Relaxed structures: BiSbSeTe2

In a sheet of BiSbSeTe2, one Sb atom in 4 was replaced by Si or Sn. All runs used one cell of 20 atoms, in which the atoms and the in-plane lattice relaxed.

Si substituting for Sb in a sheet of BiSbSeTe2, 1 in 4, spin-polarized, relaxed in PBEsol (GPAW):
20
Lattice="-7.2512 4.1739 0 0 -8.3478 0 0 0 20.1346" pbc="T T F"
Te -2.5 -2.087 6.481
Te -2.701 -6.261 6.656
Te -5.869 -4.366 6.704
Te -5.869 0.192 6.704
Bi -1.22 -4.172 8.235
Bi -1.22 -0.002 8.235
Sb -4.828 -2.087 8.261
Si -4.818 2.087 8.422
Se -3.716 -4.337 9.968
Se -3.716 0.163 9.968
Se -7.045 2.087 9.957
Se -0.007 -6.261 10.076
Sb -2.455 -6.261 11.788
Sb -2.427 -2.087 11.821
Bi -6.026 -4.192 11.859
Bi -6.026 0.018 11.859
Te -1.3 -4.158 13.545
Te -1.3 -0.015 13.545
Te -4.723 -2.087 13.603
Te -4.745 2.087 13.656

Sn substituting for Sb in a sheet of BiSbSeTe2, 1 in 4, spin-polarized, relaxed in PBEsol (GPAW):
20
Lattice="-7.2913 4.21 0 0 -8.42 0 0 0 20.1346" pbc="T T F"
Te -2.493 -6.315 6.505
Te -2.511 -2.105 6.495
Te -5.996 -4.183 6.568
Te -5.996 -0.027 6.568
Bi -1.218 -4.222 8.23
Bi -1.218 0.013 8.23
Sb -4.86 -2.105 8.276
Sn -4.845 2.105 8.322
Se -0.008 -6.315 10.074
Se -3.671 -4.255 10.055
Se -3.671 0.045 10.055
Se -7.245 2.105 10.06
Sb -2.461 -6.315 11.823
Bi -6.066 -4.212 11.882
Sb -2.427 -2.105 11.887
Bi -6.066 0.002 11.882
Te -1.299 -4.23 13.579
Te -4.78 -2.105 13.637
Te -1.299 0.02 13.579
Te -4.784 2.105 13.643
